Orthorhombic RuFe2BC from first principles

The starting structure is that of Mo2RuB2 (Pnnm), with Mo replaced by Fe, and the B on one of its sites replaced by C.

VASP relaxed the atoms and the lattice in PBE, with PBE PAW potentials (B, C, Fe_pv, Ru_pv), a 520 eV cutoff, Gaussian smearing of 0.1 eV and 4×3×9 k-points along the computed cell's own vectors. The spins are collinear and spin–orbit coupling is left out, so no moment has an orbital part. An atom's moment is the part within a sphere round it, so the atoms' moments needn't add up to the cell's. In a test, such moments on V to Ni lay typically 0.2 to 0.4 μB from measured ordered moments. In a test, a search of spin orders like the one below ended with antiparallel spins for three in four known antiferromagnets, and with parallel ones for seven in eight ferromagnets.

Computing times, on virtual CPUs of a shared Intel Xeon server
Method | k-points | Work | Runs | Total CPU time
PBE (VASP) | 4×3×9 | 1 cell of 20 atoms, relaxed | 5 | 2.2 h
A total includes any relaxation, mostly from another method's geometry, and further runs for band edges, spin states, other properties or references, whose cells and meshes can differ.

The PBE formation energy is against the pure elements, each relaxed by the same method, and has no fitted corrections. In a test on known compounds, such values lay typically 0.05 eV per atom from measured enthalpies, and over 0.18 in one case of ten.

The crystal is orthorhombic, Pnnm (No. 58), with a = 7.227 Å, b = 9.125 Å, c = 2.804 Å. These and the sites are of the conventional cell, and the computed one has 20 atoms.

Element | Site | Position | Spin moment in PBE (μB)
B | 4g | 0.6230, 0.0330, 0 | −0.04
C | 4g | 0.6307, 0.2200, 0 | −0.02
Fe | 4g | 0.3101, 0.3619, 0 | 2.00
Fe | 4g | 0.0563, 0.6385, 0 | 1.56
Ru | 4g | 0.1259, 0.1111, 0 | 0.32

Property | Method and value
Net spin moment of the 20-atom cell | PBE gives 15.05 μB
Formation energy | PBE gives 0.081 eV/atom
Volume | PBE gives 9.25 Å³ per atom

In PBE the state given has parallel spins, and no gap or one of under 0.1 eV. Its spins started with sizes of 3 μB on Fe. The crystal was first relaxed from a start with parallel spins, and two other patterns of signs were then tried at that geometry. The first state is the one given. The nearest other had antiparallel spins that cancel, and lay 68 meV per atom of Fe above it. An order that wasn't tried may lie lower. The relaxation kept the symmetry of the atoms and their starting spins. Any distortions of under 0.02 Å were then averaged out.

As the formation energy is positive, the crystal is unstable against its elements in this method.